Relaxed structures: Mg2GeHfO6

One point defect at a time was put into Mg2GeHfO6: Mg vacancy (site 2 of 2); Ge vacancy. The perfect cell has 40 atoms. Its lattice was held, and the atoms relaxed.

A neutral Mg vacancy (site 2 of 2) in Mg2GeHfO6 (R3), 40-atom cell, spin-polarized, relaxed in r2SCAN:
{"group": "R3", "cell": {"a": 10.272, "c": 13.809}, "sites": [["Ge", "3a", 0, 0, 0.8501], ["Ge", "9b", 0.1676, 0.3356, 0.1849], ["Hf", "3a", 0, 0, 0.1633], ["Hf", "9b", 0.1654, 0.8301, 0.4746], ["Mg", "3a", 0, 0, 0.6424], ["Mg", "9b", 0.1646, 0.8295, 0.9753], ["Mg", "9b", 0.1657, 0.3362, 0.6883], ["O", "9b", 0.0021, 0.316, 0.5828], ["O", "9b", 0.0044, 0.8204, 0.5782], ["O", "9b", 0.005, 0.6502, 0.7524], ["O", "9b", 0.0063, 0.1476, 0.7547], ["O", "9b", 0.0186, 0.8434, 0.2467], ["O", "9b", 0.0198, 0.1882, 0.0901], ["O", "9b", 0.1608, 0.4634, 0.088], ["O", "9b", 0.1696, 0.1483, 0.9136]]}

A neutral Mg vacancy (site 2 of 2) in Mg2GeHfO6 (R3), 40-atom cell, spin-polarized, relaxed in PBEsol:
{"group": "R3", "cell": {"a": 10.29, "c": 13.813}, "sites": [["Ge", "3a", 0, 0, 0.8503], ["Ge", "9b", 0.1664, 0.337, 0.184], ["Hf", "3a", 0, 0, 0.1619], ["Hf", "9b", 0.165, 0.8309, 0.4739], ["Mg", "3a", 0, 0, 0.6421], ["Mg", "9b", 0.1656, 0.8303, 0.9755], ["Mg", "9b", 0.1659, 0.3367, 0.6884], ["O", "9b", 0.0042, 0.3175, 0.5831], ["O", "9b", 0.005, 0.8204, 0.5784], ["O", "9b", 0.0052, 0.6493, 0.7521], ["O", "9b", 0.0056, 0.1476, 0.7545], ["O", "9b", 0.0182, 0.1843, 0.091], ["O", "9b", 0.0202, 0.8437, 0.2476], ["O", "9b", 0.1593, 0.4636, 0.088], ["O", "9b", 0.1705, 0.1491, 0.9135]]}

A neutral Ge vacancy in Mg2GeHfO6 (R3), 40-atom cell, spin-polarized, relaxed in r2SCAN:
{"group": "R3", "cell": {"a": 10.272, "c": 13.809}, "sites": [["Ge", "9b", 0.1654, 0.8314, 0.1829], ["Hf", "3a", 0, 0, 0.1443], ["Hf", "9b", 0.1682, 0.344, 0.474], ["Mg", "3a", 0, 0, 0.3592], ["Mg", "3a", 0, 0, 0.6515], ["Mg", "9b", 0.166, 0.8285, 0.6911], ["Mg", "9b", 0.1691, 0.3435, 0.9783], ["O", "9b", 0.0008, 0.3192, 0.5783], ["O", "9b", 0.0018, 0.8118, 0.5827], ["O", "9b", 0.0018, 0.6449, 0.7573], ["O", "9b", 0.0037, 0.1563, 0.7408], ["O", "9b", 0.0211, 0.8568, 0.249], ["O", "9b", 0.0217, 0.1897, 0.0859], ["O", "9b", 0.1517, 0.6865, 0.5864], ["O", "9b", 0.1723, 0.482, 0.0912]]}

A neutral Ge vacancy in Mg2GeHfO6 (R3), 40-atom cell, spin-polarized, relaxed in PBEsol:
{"group": "R3", "cell": {"a": 10.29, "c": 13.813}, "sites": [["Ge", "9b", 0.1671, 0.8328, 0.1827], ["Hf", "3a", 0, 0, 0.1454], ["Hf", "9b", 0.172, 0.3488, 0.4754], ["Mg", "3a", 0, 0, 0.3614], ["Mg", "3a", 0, 0, 0.6504], ["Mg", "9b", 0.167, 0.827, 0.691], ["Mg", "9b", 0.1701, 0.3424, 0.9775], ["O", "9b", 0.0006, 0.644, 0.7569], ["O", "9b", 0.001, 0.8142, 0.5815], ["O", "9b", 0.0028, 0.3208, 0.5787], ["O", "9b", 0.0053, 0.1572, 0.7395], ["O", "9b", 0.022, 0.8578, 0.2495], ["O", "9b", 0.0222, 0.1894, 0.0866], ["O", "9b", 0.1524, 0.6872, 0.5861], ["O", "9b", 0.1696, 0.4815, 0.0919]]}
